Relaxed structures: Zn2SnSiAs4

Biaxial strain was applied to Zn2SnSiAs4 in the (001) plane. Positive strain is tensile. The atoms and the rest of the lattice relaxed, so that the only stress is the imposed one.

Zn2SnSiAs4 (I-42m), -1.6% biaxial strain in the (001) plane, relaxed in HSE06:
{"group": "I-42m", "cell": {"a": 5.619, "c": 11.668}, "sites": [["As", "8i", 0.2299, 0.2299, 0.6284], ["Si", "2b", 0, 0, 0.5], ["Sn", "2a", 0, 0, 0], ["Zn", "4d", 0, 0.5, 0.25]]}

Zn2SnSiAs4 (I-42m), -1.6% biaxial strain in the (001) plane, relaxed in PBEsol:
{"group": "I-42m", "cell": {"a": 5.6, "c": 11.548}, "sites": [["As", "8i", 0.2295, 0.2295, 0.6309], ["Si", "2b", 0, 0, 0.5], ["Sn", "2a", 0, 0, 0], ["Zn", "4d", 0, 0.5, 0.25]]}

Zn2SnSiAs4 (I-42m), -1.6% biaxial strain in the (001) plane, relaxed in r2SCAN:
{"group": "I-42m", "cell": {"a": 5.611, "c": 11.603}, "sites": [["As", "8i", 0.2296, 0.2296, 0.6297], ["Si", "2b", 0, 0, 0.5], ["Sn", "2a", 0, 0, 0], ["Zn", "4d", 0, 0.5, 0.25]]}

Zn2SnSiAs4 (I-42m), -1.6% biaxial strain in the (001) plane, relaxed in HISS:
{"group": "I-42m", "cell": {"a": 5.581, "c": 11.6}, "sites": [["As", "8i", 0.2304, 0.2304, 0.6281], ["Si", "2b", 0, 0, 0.5], ["Sn", "2a", 0, 0, 0], ["Zn", "4d", 0, 0.5, 0.25]]}

Zn2SnSiAs4 (I-42m), -0.8% biaxial strain in the (001) plane, relaxed in HSE06:
{"group": "I-42m", "cell": {"a": 5.665, "c": 11.583}, "sites": [["As", "8i", 0.23, 0.23, 0.6287], ["Si", "2b", 0, 0, 0.5], ["Sn", "2a", 0, 0, 0], ["Zn", "4d", 0, 0.5, 0.25]]}

Zn2SnSiAs4 (I-42m), -0.8% biaxial strain in the (001) plane, relaxed in PBEsol:
{"group": "I-42m", "cell": {"a": 5.645, "c": 11.458}, "sites": [["As", "8i", 0.2296, 0.2296, 0.6312], ["Si", "2b", 0, 0, 0.5], ["Sn", "2a", 0, 0, 0], ["Zn", "4d", 0, 0.5, 0.25]]}

Zn2SnSiAs4 (I-42m), -0.8% biaxial strain in the (001) plane, relaxed in r2SCAN:
{"group": "I-42m", "cell": {"a": 5.657, "c": 11.518}, "sites": [["As", "8i", 0.2297, 0.2297, 0.63], ["Si", "2b", 0, 0, 0.5], ["Sn", "2a", 0, 0, 0], ["Zn", "4d", 0, 0.5, 0.25]]}

Zn2SnSiAs4 (I-42m), -0.8% biaxial strain in the (001) plane, relaxed in HISS:
{"group": "I-42m", "cell": {"a": 5.627, "c": 11.517}, "sites": [["As", "8i", 0.2305, 0.2305, 0.6283], ["Si", "2b", 0, 0, 0.5], ["Sn", "2a", 0, 0, 0], ["Zn", "4d", 0, 0.5, 0.25]]}

Zn2SnSiAs4 (I-42m), +0.8% biaxial strain in the (001) plane, relaxed in HSE06:
{"group": "I-42m", "cell": {"a": 5.756, "c": 11.411}, "sites": [["As", "8i", 0.23, 0.23, 0.6293], ["Si", "2b", 0, 0, 0.5], ["Sn", "2a", 0, 0, 0], ["Zn", "4d", 0, 0.5, 0.25]]}

Zn2SnSiAs4 (I-42m), +0.8% biaxial strain in the (001) plane, relaxed in PBEsol:
{"group": "I-42m", "cell": {"a": 5.736, "c": 11.276}, "sites": [["As", "8i", 0.2297, 0.2297, 0.6318], ["Si", "2b", 0, 0, 0.5], ["Sn", "2a", 0, 0, 0], ["Zn", "4d", 0, 0.5, 0.25]]}

Zn2SnSiAs4 (I-42m), +0.8% biaxial strain in the (001) plane, relaxed in r2SCAN:
{"group": "I-42m", "cell": {"a": 5.748, "c": 11.344}, "sites": [["As", "8i", 0.2297, 0.2297, 0.6306], ["Si", "2b", 0, 0, 0.5], ["Sn", "2a", 0, 0, 0], ["Zn", "4d", 0, 0.5, 0.25]]}

Zn2SnSiAs4 (I-42m), +0.8% biaxial strain in the (001) plane, relaxed in HISS:
{"group": "I-42m", "cell": {"a": 5.717, "c": 11.35}, "sites": [["As", "8i", 0.2305, 0.2305, 0.6289], ["Si", "2b", 0, 0, 0.5], ["Sn", "2a", 0, 0, 0], ["Zn", "4d", 0, 0.5, 0.25]]}

Zn2SnSiAs4 (I-42m), +1.6% biaxial strain in the (001) plane, relaxed in HSE06:
{"group": "I-42m", "cell": {"a": 5.802, "c": 11.324}, "sites": [["As", "8i", 0.2301, 0.2301, 0.6296], ["Si", "2b", 0, 0, 0.5], ["Sn", "2a", 0, 0, 0], ["Zn", "4d", 0, 0.5, 0.25]]}

Zn2SnSiAs4 (I-42m), +1.6% biaxial strain in the (001) plane, relaxed in PBEsol:
{"group": "I-42m", "cell": {"a": 5.782, "c": 11.182}, "sites": [["As", "8i", 0.2297, 0.2297, 0.6322], ["Si", "2b", 0, 0, 0.5], ["Sn", "2a", 0, 0, 0], ["Zn", "4d", 0, 0.5, 0.25]]}

Zn2SnSiAs4 (I-42m), +1.6% biaxial strain in the (001) plane, relaxed in r2SCAN:
{"group": "I-42m", "cell": {"a": 5.793, "c": 11.255}, "sites": [["As", "8i", 0.2297, 0.2297, 0.6309], ["Si", "2b", 0, 0, 0.5], ["Sn", "2a", 0, 0, 0], ["Zn", "4d", 0, 0.5, 0.25]]}

Zn2SnSiAs4 (I-42m), +1.6% biaxial strain in the (001) plane, relaxed in HISS:
{"group": "I-42m", "cell": {"a": 5.763, "c": 11.265}, "sites": [["As", "8i", 0.2306, 0.2306, 0.6292], ["Si", "2b", 0, 0, 0.5], ["Sn", "2a", 0, 0, 0], ["Zn", "4d", 0, 0.5, 0.25]]}

Zn2SnSiAs4 (I-42m), +1.6% biaxial strain in the (001) plane, other dimensions held, relaxed in HSE06:
{"group": "I-42m", "cell": {"a": 5.802, "c": 11.497}, "sites": [["As", "8i", 0.2301, 0.2301, 0.629], ["Si", "2b", 0, 0, 0.5], ["Sn", "2a", 0, 0, 0], ["Zn", "4d", 0, 0.5, 0.25]]}

Zn2SnSiAs4 (I-42m), +1.6% biaxial strain in the (001) plane, other dimensions held, relaxed in PBEsol:
{"group": "I-42m", "cell": {"a": 5.782, "c": 11.367}, "sites": [["As", "8i", 0.2297, 0.2297, 0.6316], ["Si", "2b", 0, 0, 0.5], ["Sn", "2a", 0, 0, 0], ["Zn", "4d", 0, 0.5, 0.25]]}

Zn2SnSiAs4 (I-42m), +1.6% biaxial strain in the (001) plane, other dimensions held, relaxed in r2SCAN:
{"group": "I-42m", "cell": {"a": 5.793, "c": 11.431}, "sites": [["As", "8i", 0.2297, 0.2297, 0.6304], ["Si", "2b", 0, 0, 0.5], ["Sn", "2a", 0, 0, 0], ["Zn", "4d", 0, 0.5, 0.25]]}

Zn2SnSiAs4 (I-42m), +1.6% biaxial strain in the (001) plane, other dimensions held, relaxed in HISS:
{"group": "I-42m", "cell": {"a": 5.763, "c": 11.434}, "sites": [["As", "8i", 0.2306, 0.2306, 0.6286], ["Si", "2b", 0, 0, 0.5], ["Sn", "2a", 0, 0, 0], ["Zn", "4d", 0, 0.5, 0.25]]}
